Relaxed structures: AgAlO2

In AgAlO2, every Ag atom was replaced by Cu, In or Hg. Each began in the structure of AgAlO2, and the atoms and the lattice relaxed within its symmetry.

HgAlO2 (R-3m), unstable to distortion according to a learned potential, relaxed in PBEsol (VASP):
{"group": "R-3m", "cell": {"a": 2.883, "c": 19.296}, "sites": [["Al", "3b", 0, 0, 0.5], ["Hg", "3a", 0, 0, 0], ["O", "6c", 0, 0, 0.2165]]}

HgAlO2 (R-3m), held on the lattice of AgAlO2, relaxed in PBEsol (VASP):
{"group": "R-3m", "cell": {"a": 2.859, "c": 17.59}, "sites": [["Al", "3b", 0, 0, 0.5], ["Hg", "3a", 0, 0, 0], ["O", "6c", 0, 0, 0.2193]]}
